Trigonal Cs4Fe3CoF12 from first principles

The starting structure is that of Cs4CdNi3F12 (R-3m), with Ni replaced by Fe, and Cd replaced by Co.

VASP relaxed the atoms and the lattice in PBE+U, with PBE PAW potentials (F, Fe_pv, Co, Cs_sv), a 520 eV cutoff, Gaussian smearing of 0.05 eV, U = 5.3 eV on Fe d, U = 3.32 eV on Co d and 4×4×4 k-points along the computed cell's own vectors. r2SCAN was run once at that geometry, with no U, from the same starting spins. The spins are collinear and spin–orbit coupling is left out, so no moment has an orbital part. An atom's moment is the part within a sphere round it, so the atoms' moments needn't add up to the cell's. In a test, such moments on V to Ni lay typically 0.2 to 0.4 μB from measured ordered moments. In a test, a search of spin orders like the one below ended with antiparallel spins for three in four known antiferromagnets, and with parallel ones for seven in eight ferromagnets.

Computing times, on virtual CPUs of a shared Intel Xeon server
Method | k-points | Work | Runs | Total CPU time
PBE+U (VASP) | 4×4×4 | 1 cell of 20 atoms, relaxed | 10 | 27 h
r2SCAN (VASP) | 4×4×4 | 1 cell of 20 atoms, fixed geometry | 1 | 18 h
A total includes any relaxation, mostly from another method's geometry, and further runs for band edges, spin states, other properties or references, whose cells and meshes can differ.

The PBE+U formation energy is against the pure elements, each relaxed by the same method but with no U on Fe or Co. It includes the fitted corrections of Wang et al. (2021) that the Materials Project uses: −0.462 eV for each F, −2.256 eV for each Fe and −1.638 eV for each Co. In a test on known compounds, such values lay typically 0.05 eV per atom from measured enthalpies, and over 0.18 in one case of ten. It doesn't show whether the crystal is stable against other compounds.

The crystal is trigonal (R-3m). Its 20-atom cell in fractional coordinates:
a, b, c = 6.3, 6.3, 10.666 Å; α, β, γ = 90°, 107.18°, 120°
F 0.7633 0.1628 0.3638
F 0.7633 0.6005 0.3638
F 0.9149 0.7133 0.1166
F 0.0851 0.2868 0.8834
F 0.9149 0.2017 0.1166
F 0.2367 0.8372 0.6362
F 0.0851 0.7983 0.8834
F 0.2367 0.3995 0.6362
F 0.799 0.3995 0.6362
F 0.4034 0.2017 0.1166
F 0.5966 0.7983 0.8834
F 0.201 0.6005 0.3638
Fe 0.8124 0.4062 0.2185
Fe 0.1876 0.5938 0.7815
Fe 0 0.5 0.5
Co 0 0 0
Cs 0.427 0.7135 0.1406
Cs 0.7416 0.8708 0.6125
Cs 0.573 0.2865 0.8594
Cs 0.2584 0.1292 0.3875

Spin moments in μB, in the same order of atoms:
PBE+U: 0.04 0.04 0.00 0.00 0.00 0.04 0.00 0.04 0.04 0.00 0.00 0.04 3.77 3.77 3.77 −2.79 0.00 0.00 0.00 0.00
r2SCAN: 0.07 0.07 0.02 0.02 0.02 0.07 0.02 0.07 0.07 0.02 0.02 0.07 3.73 3.73 3.77 −2.53 0.00 0.00 0.00 0.00

Property | Method and value
Net spin moment of the 20-atom cell | PBE+U gives 9.00 μB, r2SCAN gives 9.51 μB
Formation energy | PBE+U gives −2.728 eV/atom
Volume | PBE+U gives 17.23 Å³ per atom

In PBE+U the state given has antiparallel spins that don't cancel, and a gap at the computed k-points. Its spins started with sizes of 5 μB on Fe and 4 μB on Co. The crystal was first relaxed from a start with parallel spins, and two other patterns of signs were then tried at that geometry. The lower lay 243 meV per atom of Co or Fe below the first state, so it was relaxed in its turn and is the one given. The first had parallel spins, with a net moment of 15.00 μB for this cell. An order that wasn't tried may lie lower. The relaxation kept the symmetry of the atoms and their starting spins. Any distortions of under 0.02 Å were then averaged out. r2SCAN reached another spin state than PBE+U did.